Crystal record: NiCr2TiO6 (R3)

The starting structure is a calculated one from the Alexandria database (agm004947483).

We optimised the atoms and lattice with plane-wave PBEsol in our DFT code, keeping the symmetry. We then ran PBEsol+U (VASP; U = 4.2 eV on Ti d, U = 3.5 eV on Cr d, U = 5 eV on Co d, U = 6.2 eV on Ni d) on the result. For comparison we relaxed it with the hybrid HSE06 (our DFT code).

Computing times, on virtual CPUs of a shared AMD EPYC server
Method | k-points | One run
PBEsol (our DFT code) | 8×8×8 | 2 min on 1 CPU
PBEsol+U (VASP) | 8×8×8 | not given
r2SCAN (our DFT code) | 8×8×8 | 89 s on 1 CPU
r2SCAN-L (VASP) | 8×8×8 | not given
SCAN0 (VASP) | 3×3×3 | not given
HSE06 (our DFT code) | 8×8×8 | 1.8 min on 12 CPUs
PBEsol+DMFT (w2dynamics) | 8×8×8 | not given
One run is the wall time to compute the 10-atom cell from scratch, at fixed geometry with those k-points, plus any analysis of its bands, orbitals and charges, which differs between methods. Semilocal runs correct the energies, forces and stresses of SCAN0 (VASP) for a coarse k-mesh, and a single run's time leaves them out. DMFT's k-points and times are for primitive cells, which can have fewer atoms, and one run covers its bands and all the iterations of its loop.

Bulk NiCr2TiO6 was computed with one antiparallel order, which can lower its symmetry. At its relaxed geometry under PBEsol, the parallel order ends about 110 meV per magnetic atom higher, and no other order was tried.

Property | PBEsol | HSE06 | PBEsol+U
Band gap (eV) | 0.62 | 3.88 | 2.67
Formation energy (eV/atom) | −2.062 | −2.429 | n/a
Spin moment per atom (μB) | 0.40 | 0.40 | 0.40
Volume per atom (Å³) | 9.58 | 9.81 | n/a
Bulk modulus (GPa) | 223 | n/a | n/a
Harmonic-mean electron mass (m_e) | n/a | 1.892 | n/a

In PBEsol the valence edge is mainly Cr d and Ni d; the conduction edge is mainly Ni d and Ti d. SCAN0 typically makes a semiconductor's gap 0.7 eV too wide. The hybrid SCAN0 in the program VASP disagrees on the band gap, giving 5.21 eV. Dynamical mean-field theory (PBEsol+DMFT in w2dynamics; U = 5.7 eV and J = 0.7 eV on Cr d; U = 8.9 eV and J = 0.93 eV on Ni d; U = 4.6 eV and J = 0.57 eV on Ti d; a static U of 8 eV on O p) describes the paramagnet at 600 K. Such results depend on U and J, and a gap is typically 0.6 eV off. The paramagnet is an insulator, whose states are 80% Ti and Cr and Ni d just below the gap and 89% just above. It has a gap of about 2.5 eV and unscreened d moments of up to 2.9 μB.

At 0 K, PBEsol finds no imaginary vibration at the zone centre.

The crystal is trigonal, R3 (No. 146, hexagonal axes), with a = 4.932 Å, c = 13.639 Å. Its sites are O 9b (0.3152, 0.0036, 0.1067), 9b (0.3228, 0.3581, 0.2697); Ti 3a (0, 0, 0.4984); Cr 3a (0, 0, 0.2028), 3a (0, 0, 0.6979); Ni 3a (0, 0, 0.0014). Ti has 6 O at 1.89 to 2.07 Å; Cr has 6 O at 1.92 to 2.03 Å; Ni has 6 O at 1.97 to 2.11 Å.